Relaxed structures: YRuIr

Biaxial strain was applied to YRuIr in the (001) plane. Positive strain is tensile. The atoms and the rest of the lattice relaxed, so that the only stress is the imposed one.

YRuIr (Imma), relaxed in r2SCAN (VASP):
{"group": "Imma", "cell": {"a": 5.161, "b": 5.41, "c": 7.643}, "sites": [["Ir", "4a", 0, 0, 0], ["Ru", "4c", 0.25, 0.25, 0.25], ["Y", "4e", 0, 0.25, 0.6224]]}

YRuIr (Imma), relaxed in PBEsol (VASP):
{"group": "Imma", "cell": {"a": 5.142, "b": 5.358, "c": 7.567}, "sites": [["Ir", "4a", 0, 0, 0], ["Ru", "4c", 0.25, 0.25, 0.25], ["Y", "4e", 0, 0.25, 0.6231]]}

YRuIr (Imma), -1.2% biaxial strain in the (001) plane, relaxed in r2SCAN (VASP):
{"group": "Imma", "cell": {"a": 5.1, "b": 5.345, "c": 7.768}, "sites": [["Ir", "4a", 0, 0, 0], ["Ru", "4c", 0.25, 0.25, 0.25], ["Y", "4e", 0, 0.25, 0.623]]}

YRuIr (Imma), -1.2% biaxial strain in the (001) plane, relaxed in PBEsol (VASP):
{"group": "Imma", "cell": {"a": 5.08, "b": 5.294, "c": 7.686}, "sites": [["Ir", "4a", 0, 0, 0], ["Ru", "4c", 0.25, 0.25, 0.25], ["Y", "4e", 0, 0.25, 0.6236]]}

YRuIr (Imma), -2.4% biaxial strain in the (001) plane, relaxed in r2SCAN (VASP):
{"group": "Imma", "cell": {"a": 5.038, "b": 5.28, "c": 7.9}, "sites": [["Ir", "4a", 0, 0, 0], ["Ru", "4c", 0.25, 0.25, 0.25], ["Y", "4e", 0, 0.25, 0.6236]]}

YRuIr (Imma), -2.4% biaxial strain in the (001) plane, relaxed in PBEsol (VASP):
{"group": "Imma", "cell": {"a": 5.019, "b": 5.229, "c": 7.813}, "sites": [["Ir", "4a", 0, 0, 0], ["Ru", "4c", 0.25, 0.25, 0.25], ["Y", "4e", 0, 0.25, 0.6241]]}

YRuIr (Imma), -3.6% biaxial strain in the (001) plane, relaxed in r2SCAN (VASP):
{"group": "Imma", "cell": {"a": 4.976, "b": 5.215, "c": 8.038}, "sites": [["Ir", "4a", 0, 0, 0], ["Ru", "4c", 0.25, 0.25, 0.25], ["Y", "4e", 0, 0.25, 0.624]]}

YRuIr (Imma), -3.6% biaxial strain in the (001) plane, relaxed in PBEsol (VASP):
{"group": "Imma", "cell": {"a": 4.957, "b": 5.165, "c": 7.947}, "sites": [["Ir", "4a", 0, 0, 0], ["Ru", "4c", 0.25, 0.25, 0.25], ["Y", "4e", 0, 0.25, 0.6246]]}

YRuIr (Imma), -3.6% biaxial strain in the (001) plane, other dimensions held, relaxed in r2SCAN (VASP):
{"group": "Imma", "cell": {"a": 4.976, "b": 5.215, "c": 7.643}, "sites": [["Ir", "4a", 0, 0, 0], ["Ru", "4c", 0.25, 0.25, 0.25], ["Y", "4e", 0, 0.25, 0.6241]]}

YRuIr (Imma), -3.6% biaxial strain in the (001) plane, other dimensions held, relaxed in PBEsol (VASP):
{"group": "Imma", "cell": {"a": 4.957, "b": 5.165, "c": 7.567}, "sites": [["Ir", "4a", 0, 0, 0], ["Ru", "4c", 0.25, 0.25, 0.25], ["Y", "4e", 0, 0.25, 0.6246]]}
